Crystal record: PdAg2Au (P-3m1)

PdAg2Au was built from PdAg2In (P-3m1; itself made from Ag by substitution) by replacing In by Au.

PBEsol: plane-wave DFT, gave the structure
PET-OMAD-S: machine-learned potential, relaxed for itself

Computing times, on virtual CPUs of a shared Intel Xeon (Granite Rapids) server
Method | k-points | One run
PBEsol | 15×15×4 | 46 s on 1 CPU
r2SCAN | 15×15×4 | 39 s on 1 CPU
PET-OMAD-S | n/a | under 1 s on 1 CPU
One run is the wall time to compute the 4-atom cell from scratch, at fixed geometry with those k-points, plus any analysis of its bands, orbitals and charges, which differs between methods.

The plasma energy is the unscreened one, from the bands' slopes on the Fermi surface, which was sampled on a fine grid of its own, and not on the k-mesh. It is not the plasmon's energy, which is shifted by transitions between bands. Among metals that have been measured, Drude fits to optical data mostly come within 10% of such values for simple and noble metals. They are up to about 40% lower for transition metals and their compounds, and lower still for strongly correlated ones. The mean over directions is a root mean square. Spin-orbit coupling can matter with Au: in tests on metals with 5d elements, it lowered the plasma energy by 5% typically and 17% at most. The resistivity is only the part that phonons cause in a perfect, ordered crystal, by the Boltzmann equation with harmonic phonons and no thermal expansion. In tests, half of 39 compounds measured 1.2 to 2 times PBEsol's, in part from their defects. A third measured more, carbides often several times as much, and a few somewhat less. Spin-orbit coupling is left out, and can matter with Au: in tests with Ta, W, Re, Ir and Pt, leaving it out put the resistivity 4 to 36% low. The mean over directions is the inverse of the mean conductivity, and is near a polycrystal's value.

The crystal is trigonal (P-3m1). Its primitive cell in POSCAR format:
PdAg2Au
1.0
2.8332 0 0
-1.4166 2.4536 0
0 0 9.2995
Pd Ag Au
1 2 1
Direct
0 0 0.5
0.3333 0.6667 0.2559
0.6667 0.3333 0.7441
0 0 0

At 0 K, PBEsol finds no imaginary vibration in a supercell of 72 atoms.

Property | PBEsol | PET-OMAD-S
Formation energy (eV/atom) | −0.046 | −0.043
Volume per atom (Å³) | 16.16 | 16.12
Resistivity from phonons at 300 K (mean over directions), in μΩ cm | 2.75 | n/a
Drude plasma energy (mean over directions), in eV | 7.14 | n/a

It has no band gap in PBEsol.